Relaxed structures: Ba2Ag4SnGe3

One point defect at a time was put into Ba2Ag4SnGe3: Ag vacancy (site 2 of 3); Ag vacancy (site 3 of 3); Sn vacancy. The perfect cell has 40 atoms. Its lattice was held, and the atoms relaxed.

Ba2Ag4SnGe3 (P-4m2), relaxed in r2SCAN+SOC:
{"group": "P-4m2", "cell": {"a": 4.623, "c": 11.239}, "sites": [["Ag", "1a", 0, 0, 0], ["Ag", "1b", 0.5, 0.5, 0], ["Ag", "2g", 0, 0.5, 0.3594], ["Ba", "2g", 0, 0.5, 0.7595], ["Ge", "1d", 0, 0, 0.5], ["Ge", "2g", 0, 0.5, 0.1225], ["Sn", "1c", 0.5, 0.5, 0.5]]}

A neutral Ag vacancy (site 2 of 3) in Ba2Ag4SnGe3 (P-4m2), 40-atom cell, relaxed in r2SCAN:
{"group": "I-4m2", "cell": {"a": 9.243, "c": 22.508}, "sites": [["Ag", "2c", 0, 0.5, 0.25], ["Ag", "4e", 0, 0, 0.2499], ["Ag", "8h", 0.2488, 0.2512, 0.75], ["Ag", "8i", 0, 0.2484, 0.0707], ["Ag", "8i", 0, 0.2495, 0.5707], ["Ba", "8i", 0, 0.2525, 0.3708], ["Ba", "8i", 0, 0.2567, 0.8666], ["Ge", "8g", 0.2486, 0.2486, 0], ["Ge", "8i", 0, 0.2392, 0.6893], ["Ge", "8i", 0, 0.248, 0.1885], ["Sn", "2a", 0, 0, 0], ["Sn", "2b", 0, 0, 0.5], ["Sn", "4f", 0, 0.5, 0.5003]]}

A neutral Ag vacancy (site 2 of 3) in Ba2Ag4SnGe3 (P-4m2), 40-atom cell, relaxed in PBEsol:
{"group": "I-4m2", "cell": {"a": 9.108, "c": 22.312}, "sites": [["Ag", "2b", 0, 0, 0.5], ["Ag", "4f", 0, 0.5, 0.0005], ["Ag", "8g", 0.2495, 0.2495, 0], ["Ag", "8i", 0, 0.2504, 0.8214], ["Ag", "8i", 0, 0.2513, 0.321], ["Ba", "8i", 0, 0.2438, 0.1171], ["Ba", "8i", 0, 0.2478, 0.6208], ["Ge", "8h", 0.2491, 0.2509, 0.25], ["Ge", "8i", 0, 0.2516, 0.4381], ["Ge", "8i", 0, 0.2593, 0.9393], ["Sn", "2c", 0, 0.5, 0.25], ["Sn", "2d", 0, 0.5, 0.75], ["Sn", "4e", 0, 0, 0.2497]]}

A neutral Ag vacancy (site 3 of 3) in Ba2Ag4SnGe3 (P-4m2), 40-atom cell, relaxed in r2SCAN:
39
Lattice="0 -9.2433 0 -9.2433 0 0 -4.6217 4.6217 -11.2538" pbc="T T T"
Ag -11.676 -2.311 -11.236
Ag -6.81 -2.311 -11.236
Ag -9.243 0.126 -11.234
Ag -9.243 4.496 -11.234
Ge -11.553 -4.627 -9.886
Ge -6.934 -4.627 -9.886
Ge -11.553 0.005 -9.886
Ge -6.934 0.005 -9.886
Ba -4.622 2.311 -8.708
Ba -9.243 -2.311 -8.617
Ba -4.622 -2.311 -8.429
Ba -9.243 2.311 -8.385
Ag -11.542 -4.654 -7.203
Ag -6.945 -4.654 -7.203
Ag -11.542 0.033 -7.203
Ag -6.945 0.033 -7.203
Ge -4.622 -4.742 -5.697
Ge -4.622 0.12 -5.697
Ge -9.243 -4.507 -5.628
Sn -11.358 -2.311 -5.622
Sn -7.129 -2.311 -5.622
Ge -9.243 -0.115 -5.628
Sn -6.455 -6.932 -5.476
Sn -2.789 -6.932 -5.476
Ag -9.243 -6.932 -4.317
Ag -4.622 -2.311 -4.245
Ag -9.243 -2.311 -3.826
Ba -6.9 -4.653 -2.725
Ba -2.343 -4.653 -2.725
Ba -6.9 0.032 -2.725
Ba -2.343 0.032 -2.725
Ge -9.243 -6.932 -1.553
Ge -4.622 -2.311 -1.536
Ge -9.243 -2.311 -1.235
Ge -4.622 -6.932 -1.079
Ag -9.243 -9.13 -0.019
Ag -9.243 -4.735 -0.019
Ag -6.821 -2.311 -0.015
Ag -2.423 -2.311 -0.015

A neutral Ag vacancy (site 3 of 3) in Ba2Ag4SnGe3 (P-4m2), 40-atom cell, relaxed in PBEsol:
39
Lattice="0 -9.1081 0 -9.1081 0 0 -4.554 4.554 -11.156" pbc="T T T"
Ag -11.475 -2.277 -11.142
Ag -6.741 -2.277 -11.142
Ag -9.108 0.09 -11.129
Ag -9.108 4.464 -11.129
Ge -11.387 -4.56 -9.784
Ge -6.829 -4.56 -9.784
Ge -11.387 0.006 -9.784
Ge -6.829 0.006 -9.784
Ba -4.554 2.277 -8.578
Ba -9.108 -2.277 -8.487
Ba -4.554 -2.277 -8.416
Ba -9.108 2.277 -8.351
Ag -11.377 -4.589 -7.144
Ag -6.839 -4.589 -7.144
Ag -11.377 0.035 -7.144
Ag -6.839 0.035 -7.144
Ge -4.554 -4.594 -5.631
Ge -9.108 -4.527 -5.59
Sn -11.31 -2.277 -5.587
Sn -6.907 -2.277 -5.587
Ge -9.108 -0.027 -5.59
Ge -4.554 0.04 -5.631
Sn -6.482 -6.831 -5.436
Sn -2.626 -6.831 -5.436
Ag -9.108 -6.831 -4.187
Ag -4.554 -2.277 -4.096
Ag -9.108 -2.277 -3.926
Ba -6.803 -4.578 -2.704
Ba -2.305 -4.578 -2.704
Ba -6.803 0.024 -2.704
Ba -2.305 0.024 -2.704
Ge -9.108 -6.831 -1.503
Ge -4.554 -2.277 -1.467
Ge -9.108 -2.277 -1.321
Ge -4.554 -6.831 -1.139
Ag -9.108 -9.046 -0.027
Ag -9.108 -4.616 -0.027
Ag -6.773 -2.277 -0.02
Ag -2.335 -2.277 -0.02

A neutral Sn vacancy in Ba2Ag4SnGe3 (P-4m2), 40-atom cell, relaxed in r2SCAN:
{"group": "I-4m2", "cell": {"a": 9.243, "c": 22.508}, "sites": [["Ag", "2a", 0, 0, 0], ["Ag", "2b", 0, 0, 0.5], ["Ag", "4f", 0, 0.5, 0.0004], ["Ag", "8g", 0.2496, 0.2496, 0], ["Ag", "8i", 0, 0.2518, 0.3197], ["Ag", "8i", 0, 0.2529, 0.8167], ["Ba", "8i", 0, 0.2479, 0.1208], ["Ba", "8i", 0, 0.2524, 0.6218], ["Ge", "8h", 0.2474, 0.2526, 0.75], ["Ge", "8i", 0, 0.2498, 0.4382], ["Ge", "8i", 0, 0.2527, 0.937], ["Sn", "2c", 0, 0.5, 0.25], ["Sn", "4e", 0, 0, 0.2525]]}

A neutral Sn vacancy in Ba2Ag4SnGe3 (P-4m2), 40-atom cell, relaxed in PBEsol:
{"group": "I-4m2", "cell": {"a": 9.108, "c": 22.312}, "sites": [["Ag", "2a", 0, 0, 0], ["Ag", "2b", 0, 0, 0.5], ["Ag", "4f", 0, 0.5, 0.0005], ["Ag", "8g", 0.2495, 0.2495, 0], ["Ag", "8i", 0, 0.2517, 0.3202], ["Ag", "8i", 0, 0.2542, 0.817], ["Ba", "8i", 0, 0.2477, 0.1209], ["Ba", "8i", 0, 0.2522, 0.6218], ["Ge", "8h", 0.2472, 0.2528, 0.75], ["Ge", "8i", 0, 0.2498, 0.4379], ["Ge", "8i", 0, 0.2525, 0.9367], ["Sn", "2c", 0, 0.5, 0.25], ["Sn", "4e", 0, 0, 0.252]]}

A neutral Sn vacancy in Ba2Ag4SnGe3 (P-4m2), 40-atom cell, relaxed in r2SCAN+SOC:
{"group": "I-4m2", "cell": {"a": 9.245, "c": 22.478}, "sites": [["Ag", "2a", 0, 0, 0], ["Ag", "2b", 0, 0, 0.5], ["Ag", "4f", 0, 0.5, 0.0004], ["Ag", "8g", 0.2496, 0.2496, 0], ["Ag", "8i", 0, 0.2518, 0.3196], ["Ag", "8i", 0, 0.2529, 0.8167], ["Ba", "8i", 0, 0.2479, 0.1209], ["Ba", "8i", 0, 0.2524, 0.6218], ["Ge", "8h", 0.2472, 0.2528, 0.75], ["Ge", "8i", 0, 0.2498, 0.4382], ["Ge", "8i", 0, 0.2526, 0.937], ["Sn", "2c", 0, 0.5, 0.25], ["Sn", "4e", 0, 0, 0.2525]]}
